Crystal record: ZrAlN2 (I41/amd)

This crystal was modelled from NbAlN2 (I41/amd; itself made from TiNbN2 by substitution) by replacing Nb by Zr.

r2SCAN: meta-GGA DFT, gave the structure
PBEsol: plane-wave DFT, relaxed for itself
PET-OMat-S: machine-learned potential, relaxed for itself

Computing times, on virtual CPUs of a shared AMD EPYC server
Method | k-points | One run
r2SCAN | 12×12×12 | 75 s on 1 CPU
PBEsol | 12×12×12 | 46 s on 1 CPU
r2SCAN+rVV10 | 12×12×12 | 2 min on 1 CPU
HSE06 | 10×10×10 | 45 s on 8 CPUs
PET-OMat-S | n/a | under 1 s on 1 CPU
One run is the wall time to compute the 8-atom cell from scratch, at fixed geometry with those k-points, plus any analysis of its bands, orbitals and charges, which differs between methods.

The resistivity is only the part that phonons cause in a perfect, ordered crystal, by the Boltzmann equation with harmonic phonons and no thermal expansion. In tests, half of 74 compounds measured 1.1 to 2 times r2SCAN's value, or 1.2 to 2.1 times PBEsol's, in part from their defects. A quarter measured more, carbides often several times as much, and a few about a third less than was computed. The mean over directions is the inverse of the mean conductivity, and is near a polycrystal's value.

The crystal is tetragonal (I41/amd). Its primitive cell in POSCAR format:
ZrAlN2
1.0
-2.2167 2.2167 4.2706
2.2167 -2.2167 4.2706
2.2167 2.2167 -4.2706
N Al Zr
4 2 2
Direct
0.7706 0.7706 0
0.9794 0.4794 0.5
0.5206 0.0206 0.5
0.2294 0.2294 0
0 0 0
0.75 0.25 0.5
0.25 0.75 0.5
0.5 0.5 0

Property | r2SCAN | PBEsol | PET-OMat-S
Formation energy (eV/atom) | −1.413 | −1.387 | −1.295
Volume per atom (Å³) | 10.49 | 10.37 | 10.61
Resistivity from phonons at 300 K (mean over directions), in μΩ cm | n/a | 19.7 | n/a
Bulk modulus (GPa) | n/a | 253 | 238

It has no band gap in r2SCAN, and the states at the Fermi level are mainly Zr d. It has none in HSE06 either.

At 0 K, r2SCAN finds an imaginary vibration in a supercell of 512 atoms, which may only come from too few k-points, though PBEsol finds no imaginary vibration in a supercell of 512 atoms.